Orthorhombic Sr2Si3 from first principles

The starting structure is a calculated one from the Alexandria database (agm005530720).

How was it computed?
VASP relaxed the cell in r2SCAN, with PBE PAW potentials (Si, Sr_sv), a 450 eV cutoff, Gaussian smearing of 0.1 eV. A copy was also relaxed with PBEsol (GPAW) and the machine-learned potential PET-OMat-S.

Computing times, on virtual CPUs of a shared AMD EPYC server
Method | k-points | One run
r2SCAN (VASP) | 8×7×7 | not given
r2SCAN (GPAW) | 8×7×7 | 14 min on 8 CPUs
PBEsol (GPAW) | 8×7×7 | 3 min on 8 CPUs
r2SCAN-L (VASP) | 8×7×7 | not given
PET-OMat-S | n/a | under 1 s on 1 CPU
One run is the wall time to compute the 10-atom cell from scratch, at fixed geometry with those k-points, plus any analysis of its bands, orbitals and charges, which differs between methods.

A machine-learned potential finds that this structure, once disturbed, distorts and gains at least 12 meV per atom. The density of states is a broadened average over interpolated bands, and can be 20% or more from the value at the Fermi level itself.

Where are the atoms?
{"space_group": "Cmcm (No. 63)", "abc_angstrom": [4.773, 25.68, 4.015], "angles": [90, 90, 90], "sites": [["Si", "4c", 0, 0.6171, 0.25], ["Si", "4c", 0, 0.5237, 0.25], ["Si", "4c", 0, 0.3306, 0.25], ["Sr", "4c", 0, 0.0706, 0.75], ["Sr", "4c", 0, 0.2018, 0.25]]}

What does the calculation predict?
Property | r2SCAN | PBEsol | PET-OMat-S
Formation energy (eV/atom) | −0.450 | −0.446 | −0.385
Volume per atom (Å³) | 24.61 | 23.95 | 24.79
Density of states at E_F (states/eV per atom) | 0.47 | 0.50 | n/a

It has no band gap in r2SCAN, and the states at the Fermi level are mainly Si p and Sr d.

What is known of its stability?
At 0 K, PET-OMat-S finds it unstable, with imaginary vibration at the zone centre (down to 97i cm⁻¹).